Pb5S2Se3 (C2/m)

The starting structure is that of PbSe (Fm-3m), with 2/5 of the Se replaced by S in one ordered arrangement.

Method
We optimised the atoms and lattice with plane-wave PBE, keeping the symmetry. We then ran r2SCAN+rVV10 on the result. For comparison we relaxed it with the machine-learned potential PET-OMAD-S.

Computing times, on virtual CPUs of a shared Intel Xeon (Granite Rapids) server
Method | k-points | One run
PBE | 6×6×6 | 81 s on 4 CPUs
r2SCAN+rVV10 | 6×6×6 | 2.8 min on 2 CPUs
PET-OMAD-S | n/a | under 1 s on 1 CPU
One run is the wall time to compute the 10-atom cell from scratch, at fixed geometry with those k-points, plus any analysis of its bands, orbitals and charges, which differs between methods.

Spin-orbit coupling is left out of the properties listed below, though the crystal holds Pb. The formation energy's elemental references include the S8 molecule.

Structure
{"space_group": "C2/m (No. 12)", "abc_angstrom": [14.381, 4.338, 10.624], "angles": [90, 119.5, 90], "sites": [["S", "4i", 0.9015, 0, 0.0971], ["Se", "4i", 0.2959, 0, 0.7007], ["Se", "2d", 0, 0.5, 0.5], ["Pb", "4i", 0.0972, 0, 0.3936], ["Pb", "4i", 0.301, 0, 0.191], ["Pb", "2b", 0, 0.5, 0]]}

Properties
Property | PBE | PET-OMAD-S | r2SCAN+rVV10
Band gap (eV) | 0.45 | n/a | 0.69
Formation energy (eV/atom) | −0.560 | −0.534 | n/a
Volume per atom (Å³) | 28.85 | 27.32 | n/a
Bulk modulus (GPa) | n/a | 49 | n/a
Highest TO phonon at Γ (cm⁻¹) | 190 | 189 | n/a

In PBE the gap is direct; the valence edge is mainly Se p and Pb s; the conduction edge is mainly Pb p.

Stability
The polar vibrations of monochalcogenides of Ge, Sn or Pb are sensitive to the pseudopotential, the basis and, with a narrow gap or none, the k-mesh. Under one functional, two programs can differ on them by tens of cm⁻¹, and even on whether the cell is stable, so a difference between methods needn't come from the functional. At 0 K, PBE finds no imaginary vibration at the zone centre.